Crystal record: Hf2CuPd (P4mm)

This crystal was built from NbPd (P4/nmm) by replacing Nb by Hf, then making a 1 + 1 superlattice of Pd and Cu (100) planes.

Method
Our DFT code relaxed the cell in r2SCAN, with our DFT code's soft PAW datasets, plane waves to 500 eV, Gaussian smearing of 0.1 eV. That geometry also served for PBEsol+SOC (VASP). A copy was also relaxed with the hybrid HSE06 (our DFT code) and PBEsol (our DFT code).

Computing times, on virtual CPUs of a shared AMD EPYC server
Method | k-points | One run
r2SCAN (our DFT code) | 11×11×6 | 54 s on 1 CPU
r2SCAN (VASP) | 11×11×6 | not given
PBEsol (our DFT code) | 11×11×6 | 38 s on 1 CPU
PBEsol+SOC (VASP) | 11×11×6 | not given
MVS (VASP) | 11×11×6 | not given
rSCAN (VASP) | 11×11×6 | not given
MN12-SX (VASP) | 10×10×6 | not given
HSE06 (our DFT code) | 10×10×6 | 60 s on 6 CPUs
One run is the wall time to compute the 4-atom cell from scratch, at fixed geometry with those k-points, plus any analysis of its bands, orbitals and charges, which differs between methods. MN12-SX (VASP) takes its exact exchange from every second k-point along each axis.

HSE06 tends to make a metal's bands too wide and its moments too large, so a GGA is often nearer to measurement. The density of states is a broadened average over interpolated bands, and can be 20% or more from the value at the Fermi level itself.

Structure
{"space_group": "P4mm (No. 99)", "abc_angstrom": [3.322, 3.322, 6.297], "angles": [90, 90, 90], "sites": [["Hf", "1b", 0.5, 0.5, 0.8468], ["Hf", "1a", 0, 0, 0.1585], ["Cu", "1b", 0.5, 0.5, 0.3879], ["Pd", "1a", 0, 0, 0.6067]]}

Properties
Method | Formation energy (eV/atom) | Volume per atom (Å³) | Density of states within 0.4 eV of E_F (states/eV per atom)
r2SCAN | −0.429 | 17.37 | 0.50
HSE06 | −0.481 | 17.62 | 0.41
PBEsol | −0.426 | 17.00 | 0.53
PBEsol+SOC | n/a | n/a | 0.55

It has no band gap in r2SCAN. It has none in MN12-SX or HSE06 either.

Stability
At 0 K, PBEsol finds no imaginary vibration at the zone centre.